Relaxed structures: CsClF2

One point defect at a time was put into CsClF2: F vacancy; Cl vacancy. The perfect cell has 32 atoms. Its lattice was held, and the atoms relaxed.

CsClF2 (Pnnm), relaxed in PBEsol:
{"group": "Pnnm", "cell": {"a": 5.629, "b": 7.628, "c": 4.873}, "sites": [["Cl", "2c", 0, 0.5, 0], ["Cs", "2a", 0, 0, 0], ["F", "4g", 0.2422, 0.8467, 0.5]]}

CsClF2 (Pnnm), relaxed in r2SCAN+D3(BJ):
{"group": "Pnnm", "cell": {"a": 5.369, "b": 7.599, "c": 5.017}, "sites": [["Cl", "2c", 0, 0.5, 0], ["Cs", "2a", 0, 0, 0], ["F", "4g", 0.2291, 0.8456, 0.5]]}

A neutral F vacancy in CsClF2 (Pnnm), 32-atom cell, spin-polarized, relaxed in r2SCAN:
31
Lattice="9.9614 0 -0.2296 -4.853 7.6423 5.6565 -4.853 -7.6423 5.6565" pbc="T T T"
Cs 5.036 -0.027 -0.016
Cs -0.051 -0.027 0.101
F 7.499 -1.265 1.054
F 2.522 -1.164 1.306
Cl 2.555 0.02 2.746
Cl -2.423 0.166 2.993
F 5.058 -2.673 3.941
F 5.133 4.987 3.946
F 0.11 -2.673 4.056
F 0.035 4.987 4.064
F 2.588 1.208 4.196
Cs 5.058 -0.06 5.432
Cl 0.115 -3.819 5.534
Cs 0.178 -0.06 5.545
Cl 0.076 3.797 5.502
Cl -4.841 -3.819 5.648
Cl -4.803 3.797 5.615
F 2.649 -1.17 6.811
F -2.333 -1.123 6.865
F 0.121 2.611 6.947
F 0.125 -4.959 7.013
F -4.783 -4.959 7.126
F -4.782 2.611 7.06
Cs 2.68 -3.809 8.17
Cs 2.681 3.852 8.209
Cs -2.298 -3.765 8.395
Cl -2.299 0.025 8.353
Cs -2.299 3.808 8.367
Cl -7.278 0.01 8.531
F -2.265 1.166 9.822
F -7.245 1.156 9.974

A neutral F vacancy in CsClF2 (Pnnm), 32-atom cell, spin-polarized, relaxed in PBEsol:
31
Lattice="9.7424 0 -0.2246 -4.7415 7.6276 5.7401 -4.7415 -7.6276 5.7401" pbc="T T T"
Cs 4.927 -0.031 -0.001
Cs -0.051 -0.031 0.114
F 7.339 -1.182 1.223
F 2.468 -1.183 1.366
Cl 2.501 0.012 2.79
Cl -2.365 0.26 3.117
F 4.946 -2.678 4.032
F 5.021 4.983 4.042
F 0.116 -2.678 4.143
F 2.534 1.21 4.221
F 0.041 4.983 4.156
Cs 4.95 -0.068 5.503
Cl 0.12 -3.82 5.617
Cs 0.18 -0.068 5.613
Cl 0.08 3.785 5.58
Cl -4.732 -3.82 5.728
Cl -4.694 3.785 5.69
F 2.597 -1.168 6.925
F -2.276 -1.128 6.989
F 0.125 2.592 7.01
F 0.127 -4.957 7.09
F -4.673 2.592 7.121
F -4.671 -4.957 7.201
Cs 2.628 -3.783 8.287
Cs 2.629 3.855 8.323
Cs -2.241 -3.762 8.512
Cl -2.242 0.01 8.474
Cs -2.241 3.771 8.482
Cl -7.112 0.009 8.632
F -2.208 1.143 9.945
F -7.079 1.153 10.072

A neutral F vacancy in CsClF2 (Pnnm), 32-atom cell, spin-polarized, relaxed in r2SCAN+D3(BJ):
31
Lattice="10.0308 0 -0.2312 -4.8917 7.5986 5.4834 -4.8917 -7.5986 5.4834" pbc="T T T"
Cs 5.069 -0.026 -0.033
Cs -0.049 -0.026 0.085
F 7.548 -1.297 0.917
F 2.537 -1.154 1.218
Cs 2.57 -3.786 2.637
Cl 2.57 0.03 2.655
Cl -2.443 0.117 2.873
F 5.097 -2.639 3.783
F 5.172 4.966 3.78
F 0.098 -2.639 3.898
F 0.023 4.966 3.899
F 2.604 1.217 4.105
Cs 5.089 -0.053 5.266
Cl 0.066 3.776 5.336
Cl 0.104 -3.797 5.366
Cs 0.175 -0.053 5.379
Cl -4.835 3.776 5.449
Cl -4.872 -3.797 5.48
F 2.661 -1.19 6.575
F -2.356 -1.118 6.618
F 0.114 -4.948 6.833
F 0.111 2.59 6.779
F -4.814 -4.948 6.947
F -4.814 2.59 6.893
Cs 2.692 -3.823 7.917
Cs 2.692 3.828 7.949
Cs -2.321 -3.732 8.145
Cl -2.322 0.041 8.097
Cl -7.336 0.006 8.281
F -2.289 1.192 9.554
F -7.303 1.169 9.71

A neutral Cl vacancy in CsClF2 (Pnnm), 32-atom cell, spin-polarized, relaxed in r2SCAN:
{"group": "C2/m", "cell": {"a": 18.882, "b": 9.964, "c": 11.086, "beta": 125.95}, "sites": [["Cl", "2a", 0, 0, 0], ["Cl", "2b", 0, 0.5, 0], ["Cl", "2d", 0, 0.5, 0.5], ["Cl", "4e", 0.25, 0.25, 0], ["Cl", "4f", 0.25, 0.25, 0.5], ["Cs", "4i", 0.2452, 0, 0.7517], ["Cs", "4i", 0.2493, 0, 0.249], ["Cs", "8j", 0.0065, 0.2442, 0.2588], ["F", "4i", 0.074, 0.5, 0.94], ["F", "4i", 0.0762, 0, 0.9445], ["F", "4i", 0.0778, 0.5, 0.4475], ["F", "4i", 0.1049, 0, 0.4303], ["F", "8j", 0.1703, 0.2523, 0.7923], ["F", "8j", 0.1786, 0.256, 0.2942]]}

A neutral Cl vacancy in CsClF2 (Pnnm), 32-atom cell, spin-polarized, relaxed in PBEsol:
{"group": "C2/m", "cell": {"a": 18.96, "b": 9.745, "c": 11.259, "beta": 126.43}, "sites": [["Cl", "2a", 0, 0, 0], ["Cl", "2b", 0, 0.5, 0], ["Cl", "2d", 0, 0.5, 0.5], ["Cl", "4e", 0.25, 0.25, 0], ["Cl", "4f", 0.25, 0.25, 0.5], ["Cs", "4i", 0.242, 0, 0.7436], ["Cs", "4i", 0.249, 0.5, 0.7555], ["Cs", "8j", 0.0095, 0.2374, 0.269], ["F", "4i", 0.0707, 0.5, 0.9383], ["F", "4i", 0.0762, 0, 0.9477], ["F", "4i", 0.0791, 0.5, 0.4531], ["F", "4i", 0.0975, 0, 0.441], ["F", "8j", 0.1693, 0.2498, 0.7951], ["F", "8j", 0.1786, 0.2523, 0.2966]]}

A neutral Cl vacancy in CsClF2 (Pnnm), 32-atom cell, spin-polarized, relaxed in r2SCAN+D3(BJ):
{"group": "C2/m", "cell": {"a": 18.608, "b": 10.033, "c": 10.739, "beta": 125.25}, "sites": [["Cl", "2a", 0, 0, 0], ["Cl", "2b", 0, 0.5, 0], ["Cl", "2d", 0, 0.5, 0.5], ["Cl", "4e", 0.25, 0.25, 0], ["Cl", "4f", 0.25, 0.25, 0.5], ["Cs", "4i", 0.243, 0, 0.2544], ["Cs", "4i", 0.2474, 0, 0.7582], ["Cs", "8j", 0.0086, 0.2436, 0.2616], ["F", "4i", 0.0722, 0.5, 0.9314], ["F", "4i", 0.0745, 0, 0.9359], ["F", "4i", 0.0792, 0.5, 0.4459], ["F", "4i", 0.136, 0, 0.423], ["F", "8j", 0.1692, 0.2538, 0.7877], ["F", "8j", 0.1771, 0.2635, 0.2904]]}
